Trigonal B4N2AsP from first principles

This crystal was built from B2NP (R3m; itself made from BN by substitution) by making a 1 + 1 superlattice of P and As (0001) planes (on the ordered crystal's own axes).

How was it computed?
PBE: plane-wave DFT (VASP), gave the structure
PET-OMat-S: machine-learned potential, relaxed for itself

Computing times, on virtual CPUs of a shared server
Method | k-points | One run
PBE (VASP) | 13×13×13 | 3.1 min on 1 CPU
r2SCAN (VASP) | 13×13×13 | 6.5 min on 2 CPUs
PET-OMat-S | n/a | under 1 s on 1 CPU
One run is the wall time to compute the 8-atom cell from scratch, at fixed geometry with those k-points, plus any analysis of its bands, orbitals and charges, which differs between methods.

The density of states is a broadened average over interpolated bands, and can be 20% or more from the value at the Fermi level itself. The formation energy's elemental references include orthorhombic P.

Where are the atoms?
data_B4N2AsP
_symmetry_space_group_name_H-M 'R3m'
_symmetry_Int_Tables_number 160
_cell_length_a 2.969
_cell_length_b 2.969
_cell_length_c 29.468
_cell_angle_alpha 90
_cell_angle_beta 90
_cell_angle_gamma 120
loop_
_atom_site_label
_atom_site_fract_x
_atom_site_fract_y
_atom_site_fract_z
B1 0 0 0.0038
B2 0 0 0.5078
B3 0 0 0.7403
B4 0 0 0.2449
N1 0 0 0.6874
N2 0 0 0.191
As1 0 0 0.4374
P1 0 0 0.9374

What does the calculation predict?
Property | PBE | PET-OMat-S
Formation energy (eV/atom) | −0.042 | −0.078
Volume per atom (Å³) | 9.38 | 9.33
Bulk modulus (GPa) | n/a | 193
Density of states within 0.4 eV of E_F (states/eV per atom) | 0.05 | n/a

It has no band gap in PBE. The tight-binding model GFN1-xTB disagrees on the band gap, giving 0.29 eV.

What is known of its stability?
At 0 K, PET-OMat-S finds no imaginary vibration in a supercell of 32 atoms.